Relaxed structures: Hg3Zn4Te7

In Hg3Zn4Te7, one Zn atom in 8 (site 2 of 4) was replaced by B, Ga or In. All runs used one cell of 28 atoms, in which the atoms and the lattice relaxed.

Hg3Zn4Te7 (P1), relaxed in r2SCAN:
28
Lattice="0.0006 -8.8999 -0.0001 9.749 -2.2256 -0.0013 5.6426 2.2247 10.1063" pbc="T T T"
Hg 6.629 -6.672 0.8
Hg 6.629 -2.222 0.8
Te 4.939 -8.898 1.204
Te 4.939 -4.448 1.204
Zn 10.397 -8.902 2.115
Zn 10.396 -4.452 2.115
Te 8.957 -6.677 2.408
Te 8.957 -2.227 2.408
Zn 3.958 -4.45 3.665
Zn 3.958 0 3.665
Te 2.507 -6.676 4.029
Te 2.507 -2.226 4.029
Hg 7.776 -6.674 4.98
Hg 7.776 -2.224 4.98
Te 6.063 -4.45 5.267
Te 6.063 0 5.267
Zn 11.233 -8.902 6.497
Zn 11.233 -4.452 6.497
Te 9.815 -6.677 6.95
Te 9.815 -2.227 6.95
Hg 5.163 -4.449 7.941
Hg 5.163 0.001 7.941
Te 13.21 -8.901 8.245
Te 13.21 -4.451 8.245
Zn 8.754 -6.676 9.394
Zn 8.754 -2.226 9.394
Te 7.319 -4.451 9.765
Te 7.318 -0.001 9.765

Hg3Zn4Te7 (P1), relaxed in PBEsol:
28
Lattice="0.0009 -8.8325 -0.0003 9.6537 -2.2091 -0.0037 5.5849 2.2079 10.0213" pbc="T T T"
Hg 6.563 -6.621 0.79
Hg 6.563 -2.204 0.79
Te 4.894 -8.831 1.193
Te 4.894 -4.414 1.194
Zn 10.293 -8.835 2.094
Zn 10.293 -4.419 2.094
Te 8.866 -6.628 2.388
Te 8.866 -2.212 2.388
Zn 3.919 -4.416 3.636
Zn 3.918 0 3.636
Te 2.483 -6.625 3.995
Te 2.483 -2.209 3.995
Hg 7.699 -6.623 4.937
Hg 7.699 -2.207 4.937
Te 6.008 -4.416 5.225
Te 6.007 0 5.226
Zn 11.12 -8.835 6.438
Zn 11.12 -4.418 6.438
Te 9.718 -6.627 6.889
Te 9.718 -2.211 6.889
Hg 5.108 -4.415 7.872
Hg 5.108 0.001 7.872
Te 13.081 -8.834 8.175
Te 13.08 -4.417 8.175
Zn 8.665 -6.625 9.313
Zn 8.665 -2.209 9.313
Te 7.244 -4.418 9.681
Te 7.243 -0.002 9.681

Hg3Zn4Te7 (P1), relaxed in r2SCAN+D3(BJ)-ATM:
28
Lattice="0.0007 -8.8559 0 9.7042 -2.2148 -0.0008 5.6171 2.2135 10.0582" pbc="T T T"
Hg 6.599 -6.638 0.799
Hg 6.598 -2.211 0.799
Te 4.914 -8.854 1.201
Te 4.914 -4.426 1.201
Zn 10.351 -8.858 2.104
Zn 10.351 -4.43 2.104
Te 8.919 -6.645 2.395
Te 8.918 -2.217 2.395
Zn 3.937 -4.428 3.651
Zn 3.936 0 3.651
Te 2.494 -6.643 4.011
Te 2.494 -2.215 4.011
Hg 7.743 -6.641 4.955
Hg 7.743 -2.213 4.955
Te 6.035 -4.428 5.24
Te 6.035 0 5.24
Zn 11.18 -8.858 6.465
Zn 11.179 -4.43 6.465
Te 9.77 -6.644 6.918
Te 9.77 -2.216 6.918
Hg 5.142 -4.427 7.905
Hg 5.142 0.001 7.905
Te 13.148 -8.857 8.206
Te 13.147 -4.429 8.206
Zn 8.715 -6.643 9.349
Zn 8.715 -2.215 9.349
Te 7.288 -4.43 9.718
Te 7.288 -0.002 9.718

B substituting for Zn (site 2 of 4) in Hg3Zn4Te7 (P1), 1 in 8, relaxed in r2SCAN:
28
Lattice="-0.0393 -8.8736 0.0061 9.6824 -2.1754 0.0391 5.6599 2.2363 10.0238" pbc="T T T"
Hg 6.552 -6.648 0.843
Hg 6.484 -2.234 0.838
Te 4.824 -8.828 1.273
Te 4.818 -4.458 1.251
Zn 10.343 -4.373 2.111
Zn 10.341 -8.815 2.15
Te 8.908 -2.146 2.325
Te 8.914 -6.595 2.391
Zn 3.905 0.024 3.741
Zn 3.94 -4.434 3.763
Te 2.488 -2.208 4.001
Te 2.384 -6.626 4.263
Hg 7.814 -2.183 4.934
Hg 7.785 -6.689 4.975
Te 6.054 0.018 5.241
Te 6.113 -4.419 5.26
B 11.176 -8.816 6.505
Zn 11.151 -4.388 6.486
Te 9.937 -1.964 6.838
Te 9.922 -6.806 6.862
Hg 5.142 -4.485 7.915
Hg 5.046 0.038 7.868
Te 12.879 -8.79 8.062
Te 13.124 -4.412 8.215
Zn 8.769 -6.675 9.301
Zn 8.758 -2.128 9.261
Te 7.279 0.055 9.631
Te 7.375 -4.406 9.654

B substituting for Zn (site 2 of 4) in Hg3Zn4Te7 (P1), 1 in 8, relaxed in PBEsol:
28
Lattice="-0.0367 -8.8074 0.0071 9.5699 -2.1615 0.0272 5.5811 2.2172 9.9369" pbc="T T T"
Hg 6.468 -6.594 0.831
Hg 6.392 -2.214 0.818
Te 4.753 -4.427 1.245
Te 4.764 -8.758 1.266
Zn 10.228 -8.758 2.117
Zn 10.217 -4.347 2.08
Te 8.797 -2.136 2.291
Te 8.809 -6.555 2.359
Zn 3.896 -4.408 3.743
Zn 3.846 0.024 3.712
Te 2.456 -2.198 3.966
Te 2.352 -6.578 4.238
Hg 7.703 -6.641 4.922
Hg 7.729 -2.151 4.877
Te 6.063 -4.383 5.217
Te 5.984 0.02 5.194
B 11.043 -8.76 6.443
Zn 11.006 -4.362 6.416
Te 9.808 -6.775 6.801
Te 9.824 -1.94 6.776
Hg 5.067 -4.441 7.828
Hg 4.969 0.036 7.787
Te 12.728 -8.728 7.997
Te 12.959 -4.383 8.142
Zn 8.653 -6.633 9.212
Zn 8.638 -2.114 9.173
Te 7.17 0.05 9.542
Te 7.275 -4.38 9.559

B substituting for Zn (site 2 of 4) in Hg3Zn4Te7 (P1), 1 in 8, relaxed in r2SCAN+D3(BJ)-ATM:
28
Lattice="-0.041 -8.832 0.006 9.6328 -2.1631 0.0398 5.6326 2.2271 9.9741" pbc="T T T"
Hg 6.519 -6.617 0.843
Hg 6.447 -2.225 0.842
Te 4.787 -4.439 1.248
Te 4.795 -8.785 1.271
Zn 10.294 -8.769 2.136
Zn 10.293 -4.349 2.099
Te 8.866 -2.131 2.308
Te 8.872 -6.561 2.377
Zn 3.916 -4.414 3.749
Zn 3.881 0.027 3.727
Te 2.473 -2.197 3.983
Te 2.37 -6.593 4.24
Hg 7.78 -2.174 4.906
Hg 7.746 -6.658 4.95
Te 6.083 -4.397 5.234
Te 6.024 0.017 5.214
B 11.116 -8.77 6.473
Zn 11.086 -4.364 6.456
Te 9.871 -6.768 6.829
Te 9.888 -1.953 6.804
Hg 5.019 0.04 7.831
Hg 5.115 -4.469 7.879
Te 12.811 -8.746 8.03
Te 13.055 -4.391 8.174
Zn 8.714 -2.115 9.21
Zn 8.726 -6.641 9.252
Te 7.342 -4.382 9.602
Te 7.244 0.058 9.579

Ga substituting for Zn (site 2 of 4) in Hg3Zn4Te7 (P1), 1 in 8, relaxed in r2SCAN:
28
Lattice="-0.0326 -8.9544 0.0098 9.7678 -2.203 -0.0071 5.658 2.2481 10.1476" pbc="T T T"
Hg 6.632 -6.716 0.81
Hg 6.628 -2.25 0.794
Te 4.934 -8.94 1.223
Te 4.943 -4.472 1.214
Zn 10.377 -8.911 2.125
Zn 10.421 -4.427 2.12
Te 8.971 -6.661 2.421
Te 8.981 -2.193 2.402
Zn 3.963 -4.446 3.676
Zn 3.993 -0.007 3.68
Te 2.515 -6.698 4.014
Te 2.511 -2.221 4.049
Hg 7.752 -2.245 4.94
Hg 7.746 -6.704 4.967
Te 6.047 -4.463 5.292
Te 6.084 0.016 5.3
Ga 11.16 -8.933 6.533
Zn 11.276 -4.44 6.521
Te 9.777 -6.599 6.996
Te 9.767 -2.291 6.988
Hg 5.182 -4.456 7.979
Hg 5.175 -0.015 7.984
Te 13.222 -8.897 8.278
Te 13.228 -4.434 8.286
Zn 8.745 -6.685 9.475
Zn 8.755 -2.23 9.468
Te 7.311 -4.451 9.836
Te 7.346 0.026 9.81

Ga substituting for Zn (site 2 of 4) in Hg3Zn4Te7 (P1), 1 in 8, relaxed in PBEsol:
28
Lattice="-0.0337 -8.8839 0.0101 9.6711 -2.184 -0.0143 5.5949 2.2309 10.0628" pbc="T T T"
Hg 6.563 -6.658 0.798
Hg 6.551 -2.225 0.792
Te 4.882 -8.863 1.212
Te 4.893 -4.437 1.204
Zn 10.267 -8.844 2.092
Zn 10.309 -4.394 2.09
Te 8.877 -6.611 2.397
Te 8.885 -2.176 2.379
Zn 3.922 -4.412 3.649
Zn 3.949 -0.009 3.65
Te 2.488 -6.647 3.975
Te 2.482 -2.205 4.012
Hg 7.67 -6.651 4.925
Hg 7.678 -2.219 4.901
Te 5.995 -4.425 5.249
Te 6.025 0.019 5.257
Ga 11.058 -8.863 6.471
Zn 11.161 -4.406 6.454
Te 9.676 -6.551 6.934
Te 9.669 -2.267 6.927
Hg 5.117 -4.418 7.902
Hg 5.112 -0.013 7.907
Te 13.094 -8.824 8.223
Te 13.092 -4.397 8.216
Zn 8.646 -6.637 9.391
Zn 8.658 -2.21 9.385
Te 7.229 -4.417 9.744
Te 7.259 0.025 9.723

Ga substituting for Zn (site 2 of 4) in Hg3Zn4Te7 (P1), 1 in 8, relaxed in r2SCAN+D3(BJ)-ATM:
28
Lattice="-0.0345 -8.9102 0.0102 9.7198 -2.1898 -0.0066 5.6313 2.2378 10.0992" pbc="T T T"
Hg 6.598 -6.685 0.812
Hg 6.594 -2.24 0.793
Te 4.905 -8.896 1.222
Te 4.915 -4.451 1.211
Zn 10.325 -8.864 2.114
Zn 10.371 -4.401 2.106
Te 8.93 -6.624 2.408
Te 8.939 -2.178 2.387
Zn 3.939 -4.424 3.663
Zn 3.971 -0.006 3.667
Te 2.499 -6.664 3.998
Te 2.497 -2.209 4.03
Hg 7.712 -6.672 4.944
Hg 7.717 -2.233 4.915
Te 6.018 -4.441 5.265
Te 6.055 0.017 5.275
Ga 11.099 -8.887 6.502
Zn 11.222 -4.416 6.488
Te 9.728 -6.562 6.964
Te 9.719 -2.278 6.954
Hg 5.159 -4.433 7.941
Hg 5.149 -0.013 7.947
Te 13.152 -8.848 8.239
Te 13.162 -4.41 8.25
Zn 8.702 -6.651 9.43
Zn 8.713 -2.217 9.422
Te 7.278 -4.428 9.789
Te 7.312 0.029 9.76

In substituting for Zn (site 2 of 4) in Hg3Zn4Te7 (P1), 1 in 8, relaxed in r2SCAN:
28
Lattice="-0.0354 -8.9913 0.0126 9.8079 -2.2092 -0.029 5.6588 2.2558 10.195" pbc="T T T"
Hg 6.662 -6.751 0.798
Hg 6.661 -2.254 0.803
Te 4.96 -8.98 1.213
Te 4.986 -4.488 1.212
Zn 10.395 -8.945 2.097
Zn 10.46 -4.441 2.114
Te 9.006 -6.684 2.419
Te 9.025 -2.199 2.418
Zn 3.979 -4.443 3.661
Zn 4.023 -0.032 3.667
Te 2.568 -6.729 3.923
Te 2.509 -2.229 4.074
Hg 7.722 -6.723 4.936
Hg 7.733 -2.256 4.92
Te 6.037 -4.475 5.307
Te 6.093 0.018 5.321
In 11.193 -8.97 6.543
Zn 11.308 -4.458 6.536
Te 9.71 -6.544 7.039
Te 9.71 -2.378 7.037
Hg 5.191 -4.44 8.001
Hg 5.219 -0.055 8.023
Te 13.257 -4.443 8.311
Te 13.37 -8.94 8.386
Zn 8.736 -6.701 9.542
Zn 8.768 -2.253 9.547
Te 7.303 -4.463 9.891
Te 7.371 0.019 9.877

In substituting for Zn (site 2 of 4) in Hg3Zn4Te7 (P1), 1 in 8, relaxed in PBEsol:
28
Lattice="-0.0357 -8.9184 0.012 9.7096 -2.1906 -0.0298 5.6014 2.2386 10.1098" pbc="T T T"
Hg 6.597 -6.69 0.791
Hg 6.591 -2.227 0.801
Te 4.913 -8.9 1.201
Te 4.94 -4.449 1.2
Zn 10.281 -8.877 2.074
Zn 10.345 -4.409 2.09
Te 8.909 -6.632 2.404
Te 8.924 -2.186 2.402
Zn 3.936 -4.408 3.631
Zn 3.982 -0.034 3.636
Te 2.542 -6.678 3.881
Te 2.483 -2.211 4.032
Hg 7.654 -6.667 4.91
Hg 7.662 -2.233 4.897
Te 5.982 -4.439 5.263
Te 6.036 0.021 5.278
In 11.084 -8.897 6.485
Zn 11.205 -4.423 6.471
Te 9.613 -6.483 6.98
Te 9.613 -2.365 6.978
Hg 5.133 -4.404 7.925
Hg 5.162 -0.05 7.946
Te 13.129 -4.405 8.245
Te 13.243 -8.866 8.327
Zn 8.644 -6.65 9.459
Zn 8.675 -2.232 9.467
Te 7.224 -4.428 9.8
Te 7.29 0.018 9.789

In substituting for Zn (site 2 of 4) in Hg3Zn4Te7 (P1), 1 in 8, relaxed in r2SCAN+D3(BJ)-ATM:
28
Lattice="-0.0371 -8.9464 0.0134 9.7596 -2.1961 -0.0293 5.631 2.2448 10.1461" pbc="T T T"
Hg 6.629 -6.72 0.8
Hg 6.628 -2.244 0.798
Te 4.932 -8.935 1.211
Te 4.96 -4.467 1.209
Zn 10.342 -8.898 2.087
Zn 10.409 -4.415 2.1
Te 8.965 -6.645 2.406
Te 8.982 -2.186 2.402
Zn 3.953 -4.42 3.646
Zn 4 -0.032 3.653
Te 2.552 -6.696 3.906
Te 2.494 -2.216 4.055
Hg 7.689 -6.69 4.914
Hg 7.697 -2.244 4.895
Te 6.006 -4.453 5.28
Te 6.063 0.02 5.295
In 11.129 -8.924 6.511
Zn 11.254 -4.434 6.502
Te 9.659 -6.505 7.007
Te 9.658 -2.369 7.004
Hg 5.167 -4.416 7.962
Hg 5.195 -0.057 7.985
Te 13.302 -8.893 8.343
Te 13.189 -4.418 8.274
Zn 8.692 -6.666 9.496
Zn 8.725 -2.241 9.502
Te 7.266 -4.44 9.843
Te 7.338 0.02 9.828
